Relaxed structures: Si

A uniaxial stress strained pure Si along [001]. Positive strain is tensile. The atoms and the rest of the lattice relaxed, so that the only stress is the imposed one.

Si (I-43m), +1.2% uniaxial strain along [001], relaxed in PBE (VASP):
{"group": "I-42m", "cell": {"a": 10.073, "c": 10.223}, "sites": [["Si", "2a", 0, 0, 0], ["Si", "4d", 0, 0.5, 0.25], ["Si", "8g", 0, 0.25, 0.5], ["Si", "8i", 0.0848, 0.0848, 0.6429], ["Si", "8i", 0.1352, 0.1352, 0.8633], ["Si", "16j", 0.084, 0.357, 0.9153]]}

Si (I-43m), +2.4% uniaxial strain along [001], relaxed in PBE (VASP):
{"group": "I-42m", "cell": {"a": 10.046, "c": 10.344}, "sites": [["Si", "2a", 0, 0, 0], ["Si", "4d", 0, 0.5, 0.25], ["Si", "8g", 0, 0.25, 0.5], ["Si", "8i", 0.0851, 0.0851, 0.6428], ["Si", "8i", 0.1347, 0.1347, 0.8624], ["Si", "16j", 0.0834, 0.357, 0.9151]]}

Si (I-43m), +3.6% uniaxial strain along [001], relaxed in PBE (VASP):
{"group": "I-42m", "cell": {"a": 10.02, "c": 10.465}, "sites": [["Si", "2b", 0, 0, 0.5], ["Si", "4d", 0, 0.5, 0.25], ["Si", "8f", 0, 0.25, 0], ["Si", "8i", 0.0854, 0.0854, 0.1427], ["Si", "8i", 0.1342, 0.1342, 0.3616], ["Si", "16j", 0.0829, 0.357, 0.415]]}

Si (I-43m), +3.6% uniaxial strain along [001], other dimensions held, relaxed in PBE (VASP):
{"group": "I-42m", "cell": {"a": 10.102, "c": 10.465}, "sites": [["Si", "2a", 0, 0, 0], ["Si", "4d", 0, 0.5, 0.25], ["Si", "8g", 0, 0.25, 0.5], ["Si", "8i", 0.0852, 0.0852, 0.6426], ["Si", "8i", 0.1346, 0.1346, 0.8622], ["Si", "16j", 0.0832, 0.3572, 0.9151]]}
